AlGaP2Te6Se2 (P1)

AlGaP2Te6Se2 was modelled from AlPS3Se (P1) by replacing S by Te, then replacing 50% of the Al by Ga in an ordered pattern.

HSE06: hybrid DFT (our DFT code), gave the structure
r2SCAN: meta-GGA DFT (our DFT code), relaxed for itself
PET-OMat-S: machine-learned potential, relaxed for itself

Computing times, on virtual CPUs of a shared AMD EPYC server
Method | k-points | One run
HSE06 (our DFT code) | 3×3×2 | 1.8 min on 2 CPUs
r2SCAN (our DFT code) | 4×4×3 | 2.8 min on 1 CPU
r2SCAN+D3(BJ)-ATM (our DFT code) | 4×4×3 | 92 s on 1 CPU
r2SCANh (our DFT code) | 3×3×2 | 2.3 min on 2 CPUs
PET-OMat-S | n/a | under 1 s on 1 CPU
One run is the wall time to compute the 12-atom cell from scratch, at fixed geometry with those k-points, plus any analysis of its bands, orbitals and charges, which differs between methods. Semilocal runs correct the energies, forces and stresses of HSE06 (our DFT code) and r2SCANh (our DFT code) for a coarse k-mesh, and a single run's time leaves them out.

Spin-orbit coupling is left out of the properties listed below, though the crystal holds Te. The formation energy's elemental references include orthorhombic P. The HSE06 k-mesh is coarse, which can put its gap about 0.05 eV off.

Property | HSE06 | r2SCAN | PET-OMat-S
Band gap (eV) | 1.11 | 0.59 | n/a
Formation energy (eV/atom) | −0.179 | −0.173 | −0.123
Volume per atom (Å³) | 32.49 | 32.30 | 32.82
Bulk modulus (GPa) | n/a | n/a | 13

PBEsol in our DFT code disagrees on the band gap, giving 0.07 eV. MS0 in the program VASP has no result, as its relaxation didn't settle in 14 steps.

At 0 K, HSE06 finds no imaginary vibration at the zone centre.

data_AlGaP2Te6Se2
_symmetry_space_group_name_H-M 'P1'
_symmetry_Int_Tables_number 1
_cell_length_a 6.587
_cell_length_b 6.74
_cell_length_c 8.854
_cell_angle_alpha 89.7
_cell_angle_beta 87.99
_cell_angle_gamma 82.87
loop_
_atom_site_label
_atom_site_fract_x
_atom_site_fract_y
_atom_site_fract_z
Ga1 0.0107 0.9953 0.9878
Al1 0.5117 0.4959 0.4866
P1 0.4888 0.0066 0.7466
P2 0.9879 0.507 0.2467
Te1 0.1517 0.6128 0.0098
Te2 0.6545 0.1141 0.5104
Te3 0.5831 0.6401 0.7549
Te4 0.0888 0.1423 0.2547
Te5 0.6194 0.1299 0.9809
Te6 0.1206 0.6302 0.4808
Se1 0.6524 0.6069 0.25
Se2 0.1556 0.1116 0.7503